Relaxed structures: Mg6ZnS7

One point defect at a time was put into Mg6ZnS7: S vacancy (site 3 of 4); S-on-Mg antisite (site 3 of 3); H interstitial. The perfect cell has 42 atoms. Its lattice was held, and the atoms relaxed.

A neutral S vacancy (site 3 of 4) in Mg6ZnS7 (R-3m), 42-atom cell, relaxed in PBE:
41
Lattice="0 -6.3865 0 -5.5308 -3.1932 0 1.8436 -1.0644 -21.052" pbc="T T T"
S -1.845 -7.45 -21.014
S -3.688 -4.259 -21.013
S 0.001 -4.257 -21.013
Mg -3.687 -8.445 -19.494
Mg -1.904 -5.357 -19.494
Mg 0.06 -2.163 -19.494
S 0 -6.386 -18.028
S -1.844 -3.194 -18.028
Mg -1.904 -7.416 -16.561
Mg -3.687 -4.326 -16.561
Mg 0.059 -4.223 -16.561
S -3.687 -8.514 -15.043
S -1.845 -5.323 -15.043
S 0.001 -2.129 -15.043
Mg -3.688 -6.386 -13.518
Mg 0 -6.386 -13.524
Mg -1.844 -3.193 -13.524
S -1.843 -7.451 -11.99
S -3.689 -4.254 -11.99
S -0.004 -4.258 -11.99
Zn -3.687 -8.516 -10.541
Zn -1.843 -5.322 -10.541
Zn -0.001 -2.128 -10.541
S -3.686 -6.387 -9.093
S 0.002 -6.388 -9.091
S -1.842 -3.194 -9.091
Mg -1.843 -7.451 -7.559
Mg -3.687 -4.258 -7.559
Mg 0 -4.258 -7.559
S -3.687 -8.515 -6.04
S -1.844 -5.322 -6.04
S 0 -2.129 -6.039
Mg -3.687 -6.387 -4.522
Mg 0 -6.386 -4.522
Mg -1.844 -3.194 -4.522
S -1.845 -7.45 -3.002
S -3.685 -4.257 -3.001
S 0.001 -4.26 -3.001
Mg -3.687 -8.515 -1.482
Mg -1.843 -5.322 -1.482
Mg 0 -2.129 -1.487

A neutral S-on-Mg antisite (site 3 of 3) in Mg6ZnS7 (R-3m), 42-atom cell, spin-polarized, relaxed in PBE:
42
Lattice="0 -6.3865 0 -5.5308 -3.1932 0 1.8436 -1.0644 -21.052" pbc="T T T"
S -1.684 -7.543 -20.94
S -0.25 -8.371 -19.693
Mg -3.786 -8.535 -19.425
Mg -1.876 -5.227 -19.425
S -3.712 -6.372 -18.001
S -0.08 -6.251 -17.906
S -2.001 -3.191 -17.906
Mg -1.932 -7.4 -16.489
Mg -3.796 -4.267 -16.471
Mg -0.047 -4.158 -16.471
S -0.068 -2.089 -14.956
S -3.749 -8.48 -14.941
S -1.905 -5.286 -14.941
Mg -3.731 -6.361 -13.472
Mg -0.053 -6.345 -13.475
Mg -1.906 -3.168 -13.475
S -1.883 -7.428 -11.931
S -3.736 -4.235 -11.933
S -0.044 -4.227 -11.933
Zn -3.714 -8.5 -10.53
Zn -1.87 -5.306 -10.53
Zn -0.028 -2.112 -10.529
S -3.665 -6.399 -9.064
S 0.021 -6.396 -9.07
S -1.825 -3.207 -9.07
Mg -1.821 -7.464 -7.583
Mg -3.666 -4.269 -7.581
Mg 0.021 -4.27 -7.581
S -3.647 -8.541 -6.054
S -1.801 -5.344 -6.054
S 0.026 -2.143 -6.062
Mg -3.658 -6.403 -4.598
Mg 0.062 -6.407 -4.574
Mg -1.795 -3.237 -4.574
S -1.82 -7.464 -3.066
S -3.638 -4.337 -3.05
S 0.094 -4.26 -3.05
Mg -1.693 -5.366 -1.576
Mg -3.574 -2.237 -1.576
Mg -0.072 -2.087 -1.59
S -1.723 -3.361 -0.106
S -5.325 -3.213 -0.106

A neutral H interstitial in Mg6ZnS7 (R-3m), 42-atom cell, relaxed in PBE:
43
Lattice="0 -6.3865 0 -5.5308 -3.1932 0 1.8436 -1.0644 -21.052" pbc="T T T"
Mg 0.021 -2.125 -19.654
Mg -3.656 -8.514 -19.646
Mg -1.811 -5.309 -19.646
S -3.696 -6.352 -18.129
S 0.034 -6.381 -18.106
S -1.784 -3.161 -18.093
Mg -1.907 -7.33 -16.735
Mg -3.584 -4.194 -16.653
Mg 0.048 -4.33 -16.585
S -3.584 -8.554 -15.071
S -1.831 -5.36 -15.068
S 0.129 -2.18 -15.074
H -1.283 -8.564 -15.026
Mg -3.594 -6.541 -13.376
Mg 0.044 -6.415 -13.435
Mg -1.912 -3.421 -13.269
S -1.769 -7.595 -12.03
S -3.731 -4.403 -11.98
S 0.044 -4.35 -12.003
Zn -3.655 -8.608 -10.47
Zn -1.818 -5.432 -10.468
Zn 0.011 -2.226 -10.462
S -3.671 -6.475 -9.083
S 0.028 -6.484 -9.078
S -1.808 -3.273 -9.085
Mg -1.819 -7.528 -7.577
Mg -3.66 -4.337 -7.578
Mg 0.026 -4.341 -7.576
S -3.66 -8.582 -6.06
S -1.818 -5.388 -6.061
S 0.027 -2.195 -6.059
Mg -3.661 -6.439 -4.588
Mg 0.027 -6.441 -4.588
Mg -1.816 -3.246 -4.587
S -1.816 -7.487 -3.058
S -3.66 -4.294 -3.059
S 0.028 -4.295 -3.059
Mg -3.66 -8.54 -1.592
Mg -1.816 -5.345 -1.592
Mg 0.028 -2.153 -1.591
S -3.66 -6.391 -0.057
S -5.501 -3.198 -0.057
S -1.816 -3.202 -0.062
